Relaxed structures: HfNiGeSi

Films of HfNiGeSi with (100) faces were cut to different thicknesses. Each has the bulk's composition, and bare surfaces. Indices refer to the conventional cell of the ordered crystal (Pmn21). The in-plane lattice was held at the bulk's, and all atoms relaxed.

The (100) surface of HfNiGeSi (Pmn21), 3.9 Å film, relaxed in PBEsol (GPAW):
8
Lattice="5.7298 0 0 0 5.3093 0 0 0 14.9382" pbc="T T F"
Ge 4.356 3.263 6.217
Si 0.774 4.91 6.351
Ni 0.528 1.864 6.711
Hf 3.465 0.582 6.792
Hf 2.265 3.236 8.146
Ni 5.202 4.519 8.227
Si 4.956 2.256 8.587
Ge 1.374 0.608 8.721

The (100) surface of HfNiGeSi (Pmn21), 5.8 Å film, relaxed in PBEsol (GPAW):
12
Lattice="5.7298 0 0 0 5.3093 0 0 0 16.8764" pbc="T T F"
Ge 4.272 3.3 6.245
Si 0.697 4.762 6.374
Ni 0.531 1.903 6.587
Hf 3.527 0.603 6.788
Ge 1.438 0.725 8.438
Si 4.939 2.164 8.438
Hf 2.251 3.369 8.438
Ni 5.131 4.461 8.438
Hf 3.527 0.603 10.088
Ni 0.531 1.903 10.289
Si 0.697 4.762 10.503
Ge 4.272 3.3 10.631

The (100) surface of HfNiGeSi (Pmn21), 7.8 Å film, relaxed in PBEsol (GPAW):
16
Lattice="5.7298 0 0 0 5.3093 0 0 0 18.8146" pbc="T T F"
Ge 4.287 3.296 6.29
Si 0.695 4.784 6.385
Ni 0.517 1.844 6.598
Hf 3.522 0.615 6.701
Hf 2.276 3.415 8.362
Ni 5.161 4.511 8.448
Ge 1.551 0.78 8.456
Si 4.953 1.991 8.456
Ni 0.568 1.856 10.367
Ge 4.179 3.435 10.359
Si 0.777 4.646 10.359
Hf 3.453 0.76 10.452
Hf 2.208 3.27 12.113
Ni 5.213 4.499 12.216
Si 5.035 2.13 12.429
Ge 1.443 0.642 12.525
